Sc4Co2Cu (R-3m)

The starting structure is a calculated one from the Alexandria database (agm005980459).

Method
We optimised the atoms and lattice with plane-wave r2SCAN in our DFT code, keeping the symmetry. We then ran the hybrid HSE06 (our DFT code) on the result. For comparison we relaxed it with PBEsol (our DFT code) and the machine-learned potential MACE-MPA-0.

Computing times, on virtual CPUs of a shared AMD EPYC server
Method | k-points | One run
r2SCAN (our DFT code) | 11×11×11 | 82 s on 1 CPU
r2SCAN (VASP) | 11×11×11 | not given
PBEsol (our DFT code) | 11×11×11 | 61 s on 1 CPU
r2SCAN+rVV10 (our DFT code) | 11×11×11 | 64 s on 1 CPU
MS-PBEl (VASP) | 11×11×11 | not given
HSE06 (our DFT code) | 10×10×10 | 2.3 min on 16 CPUs
MACE-MPA-0 | n/a | under 1 s on 1 CPU
One run is the wall time to compute the 7-atom cell from scratch, at fixed geometry with those k-points, plus any analysis of its bands, orbitals and charges, which differs between methods.

The properties listed below are for a state with no moment on Co. HSE06 tends to make a metal's bands too wide and its moments too large, so a GGA is often nearer to measurement. The density of states is a broadened average over interpolated bands, and can be 20% or more from the value at the Fermi level itself.

Properties
Property | r2SCAN | HSE06 | PBEsol | MACE-MPA-0
Formation energy (eV/atom) | −0.174 | n/a | −0.246 | −0.235
Volume per atom (Å³) | 17.25 | n/a | 16.82 | 17.59
Bulk modulus (GPa) | n/a | n/a | 99 | 82
Density of states at E_F (states/eV per atom) | 0.64 | 0.48 | 0.71 | n/a
Shear modulus (GPa) | n/a | n/a | 34 | 26
Debye temperature from elasticity (K) | n/a | n/a | 338 | 299
Highest phonon at Γ (cm⁻¹) | n/a | n/a | 268 | 199

It has no band gap in r2SCAN. It has none in HSE06 either.

Stability
At 0 K, PBEsol finds no imaginary vibration at the zone centre.

Structure
data_Sc4Co2Cu
_symmetry_space_group_name_H-M 'R-3m'
_symmetry_Int_Tables_number 166
_cell_length_a 4.433
_cell_length_b 4.433
_cell_length_c 21.28
_cell_angle_alpha 90
_cell_angle_beta 90
_cell_angle_gamma 120
loop_
_atom_site_label
_atom_site_fract_x
_atom_site_fract_y
_atom_site_fract_z
Sc1 0 0 0.1293
Sc2 0 0 0.3805
Co1 0 0 0.254
Cu1 0 0 0